Relaxed structures: Co2MoSi3

Films of Co2MoSi3 with (11-20) faces were cut to different thicknesses. Each has the bulk's composition, and bare surfaces. Indices refer to the conventional cell of the ordered crystal (R3m). The in-plane lattice was held at the bulk's, and all atoms relaxed.

The (11-20) surface of Co2MoSi3 (R3m), 3.8 Å film, relaxed in PBEsol:
12
Lattice="6.6921 0.0004 0 -2.1621 6.2229 0 0 0 14.9018" pbc="T T F"
Si 1.153 3.822 6.438
Mo 3.29 2.338 6.504
Co 1.211 6.189 6.546
Co -1.091 3.141 6.619
Si 5.457 0.9 6.678
Si -0.858 5.392 6.654
Si 0.223 2.28 8.247
Si 4.376 4.011 8.224
Co -0.01 0.029 8.283
Co 2.292 3.078 8.355
Mo 2.209 5.449 8.398
Si 2.234 0.711 8.464

The (11-20) surface of Co2MoSi3 (R3m), 5.7 Å film, relaxed in PBEsol:
18
Lattice="6.6921 0.0004 0 -2.1621 6.2229 0 0 0 16.8037" pbc="T T F"
Mo 3.314 2.37 6.441
Si 1.151 3.825 6.465
Co 3.306 0.023 6.599
Co -1.061 3.124 6.604
Si -0.924 5.384 6.628
Si 5.461 0.888 6.656
Co 6.673 0.009 8.402
Si 2.169 0.758 8.402
Si 0.124 2.364 8.402
Co 2.384 3.044 8.402
Si 4.546 3.881 8.402
Mo 2.276 5.392 8.402
Si 5.461 0.888 10.148
Co 3.306 0.023 10.205
Co -1.061 3.124 10.199
Si -0.924 5.384 10.175
Si 1.151 3.825 10.339
Mo 3.314 2.37 10.363

The (11-20) surface of Co2MoSi3 (R3m), 7.6 Å film, relaxed in PBEsol:
24
Lattice="6.6921 0.0004 0 -2.1621 6.2229 0 0 0 18.7055" pbc="T T F"
Mo 3.309 2.384 6.467
Si 1.129 3.827 6.466
Co 3.325 0.032 6.576
Si 5.486 0.906 6.643
Co -1.084 3.137 6.6
Si -0.908 5.388 6.619
Mo 2.287 5.407 8.349
Co 0 0.002 8.399
Si 2.193 0.743 8.396
Si 0.068 2.351 8.41
Co 2.312 3.06 8.416
Si 4.533 3.879 8.409
Si 5.614 0.768 10.297
Co -1.081 3.113 10.306
Si 1.112 3.855 10.309
Si -1.013 5.462 10.296
Co 1.231 6.171 10.29
Mo 3.368 2.295 10.357
Co -0.003 0.026 12.106
Si 0.173 2.276 12.086
Co 2.244 3.144 12.13
Si 4.405 4.017 12.062
Si 2.21 0.716 12.239
Mo 2.228 5.496 12.238

The (11-20) surface of Co2MoSi3 (R3m), 9.5 Å film, relaxed in PBEsol:
30
Lattice="6.6921 0.0004 0 -2.1621 6.2229 0 0 0 20.6074" pbc="T T F"
Mo 3.315 2.389 6.461
Si 1.135 3.836 6.467
Co 3.312 0.038 6.58
Si 5.477 0.904 6.636
Co -1.075 3.136 6.596
Si -0.92 5.388 6.628
Co 6.672 0.007 8.396
Si 2.171 0.747 8.398
Si 0.08 2.349 8.404
Co 2.333 3.071 8.403
Si 4.551 3.894 8.406
Mo 2.278 5.418 8.358
Si 5.612 0.764 10.304
Mo 3.387 2.303 10.304
Co -1.052 3.102 10.304
Si 1.137 3.849 10.304
Si -1.065 5.447 10.304
Co 1.168 6.197 10.304
Co 6.672 0.007 12.211
Si 2.171 0.747 12.209
Si 0.08 2.349 12.204
Co 2.333 3.071 12.204
Si 4.551 3.894 12.202
Mo 2.278 5.418 12.25
Co 3.312 0.038 14.027
Si 5.477 0.904 13.971
Co -1.075 3.136 14.011
Si -0.92 5.388 13.98
Mo 3.315 2.389 14.146
Si 1.135 3.836 14.14
